Relaxed structures from a DFT study of ZnO (P63mc) with Si on 1.39% of the Zn sites (5.9×10²⁰ cm⁻³); periodic array of neutral dopants, at the undoped r2SCAN lattice

They can include metastable forms, forms that only their symmetry keeps from distorting, and reference structures, such as a clean host or a free molecule. Many lattices were held, and may come from another functional.

A doped cell (72 O, 1 Si and 71 Zn atoms), relaxed in r2SCAN on the undoped crystal's lattice:
144
Lattice="-9.7064 -5.604 0 -9.7064 5.604 0 0 0 -15.6349" pbc="T T T"
Zn -9.666 -3.732 -15.626
Zn -17.771 -0.901 -15.626
Zn -4.877 -0.901 -15.626
Si -1.618 -0.934 -15.626
Zn -12.926 1.831 -15.626
Zn -9.723 1.831 -15.626
Zn -3.276 1.872 -15.626
O -1.618 -0.934 -13.964
O -9.71 -3.753 -13.674
O -6.467 -3.733 -13.666
O -14.56 -0.934 -13.68
O -11.324 -0.939 -13.666
O -8.089 -0.934 -13.68
O -4.837 -0.929 -13.674
O -12.929 1.879 -13.674
O -9.719 1.879 -13.674
O -6.475 1.871 -13.666
O -3.232 1.851 -13.674
O -8.105 4.675 -13.674
Zn -8.074 -4.661 -13.01
Zn -11.324 -4.628 -13.022
Zn -16.173 -1.864 -13.027
Zn -12.947 -1.866 -13.027
Zn -9.701 -1.866 -13.027
Zn -6.475 -1.864 -13.027
Zn -3.271 -1.889 -13.022
Zn -14.559 0.929 -13.027
Zn -11.324 0.917 -13.01
Zn -8.09 0.929 -13.027
Zn -4.868 0.943 -13.01
Zn -9.67 3.715 -13.022
O -12.941 -1.876 -11.058
O -9.707 -1.876 -11.058
O -6.464 -1.865 -11.058
O -3.214 -1.856 -11.083
O -14.554 0.938 -11.058
O -8.095 0.938 -11.058
O -1.618 0.91 -11.083
O -9.728 3.748 -11.083
O -6.478 3.739 -11.058
O -8.088 -4.67 -11.049
O -11.324 0.934 -11.049
O -4.853 0.934 -11.049
Zn -9.708 -3.741 -10.417
Zn -6.466 -3.733 -10.415
Zn -14.56 -0.934 -10.423
Zn -11.324 -0.94 -10.415
Zn -8.089 -0.934 -10.423
Zn -4.848 -0.933 -10.417
Zn -1.618 -0.934 -10.377
Zn -12.939 1.872 -10.417
Zn -9.709 1.872 -10.417
Zn -6.476 1.871 -10.415
Zn -3.234 1.863 -10.417
Zn -8.094 4.671 -10.417
O -9.711 -3.741 -8.445
O -6.472 -3.736 -8.439
O -14.56 -0.934 -8.447
O -11.324 -0.933 -8.439
O -8.089 -0.934 -8.447
O -4.847 -0.935 -8.445
O -1.618 -0.934 -8.418
O -12.94 1.874 -8.445
O -9.708 1.874 -8.445
O -6.47 1.868 -8.439
O -3.231 1.863 -8.445
O -8.095 4.669 -8.445
Zn -11.324 -4.662 -7.798
Zn -8.09 -4.671 -7.814
Zn -16.178 -1.865 -7.82
Zn -12.944 -1.871 -7.82
Zn -9.704 -1.871 -7.82
Zn -6.47 -1.865 -7.82
Zn -3.242 -1.872 -7.798
Zn -14.556 0.933 -7.82
Zn -11.324 0.936 -7.814
Zn -8.092 0.933 -7.82
Zn -4.852 0.933 -7.814
Zn -9.7 3.732 -7.798
O -11.324 -4.663 -5.815
O -8.092 -4.672 -5.828
O -16.181 -1.862 -5.836
O -12.945 -1.874 -5.836
O -9.703 -1.874 -5.836
O -6.468 -1.862 -5.836
O -3.241 -1.871 -5.815
O -14.553 0.934 -5.836
O -11.324 0.937 -5.828
O -8.095 0.934 -5.836
O -4.85 0.932 -5.828
O -9.701 3.733 -5.815
Zn -9.701 -3.732 -5.205
Zn -6.466 -3.733 -5.234
Zn -17.789 -0.931 -5.205
Zn -14.56 -0.934 -5.222
Zn -11.324 -0.94 -5.234
Zn -8.089 -0.934 -5.222
Zn -4.86 -0.931 -5.205
Zn -1.618 -0.934 -5.245
Zn -12.943 1.861 -5.205
Zn -9.706 1.861 -5.205
Zn -6.476 1.871 -5.234
Zn -3.241 1.872 -5.205
O -9.717 -3.744 -3.201
O -6.468 -3.734 -3.244
O -14.56 -0.934 -3.232
O -11.324 -0.937 -3.244
O -8.089 -0.934 -3.232
O -4.841 -0.939 -3.201
O -1.618 -0.934 -3.235
O -12.94 1.881 -3.201
O -9.708 1.881 -3.201
O -6.474 1.87 -3.244
O -3.225 1.86 -3.201
O -8.101 4.665 -3.201
Zn -3.226 -1.863 -2.663
Zn -1.618 0.923 -2.663
Zn -9.716 3.741 -2.663
Zn -8.074 -4.661 -2.629
Zn -12.94 -1.859 -2.622
Zn -9.708 -1.859 -2.622
Zn -6.478 -1.874 -2.622
Zn -14.568 0.931 -2.622
Zn -11.324 0.917 -2.629
Zn -8.08 0.931 -2.622
Zn -4.868 0.943 -2.629
Zn -6.464 3.73 -2.622
O -8.092 -4.672 -0.643
O -12.93 -1.898 -0.634
O -9.718 -1.898 -0.634
O -6.439 -1.863 -0.634
O -11.324 0.938 -0.643
O -4.85 0.932 -0.643
O -14.54 0.959 -0.634
O -8.109 0.959 -0.634
O -6.502 3.741 -0.634
O -2.978 -1.719 -0.534
O -1.618 0.637 -0.534
O -9.964 3.885 -0.534
Zn -6.466 -3.733 0.001
Zn -14.56 -0.934 -0.019
Zn -11.324 -0.94 0.001
Zn -8.089 -0.934 -0.019
Zn -6.476 1.871 0.001
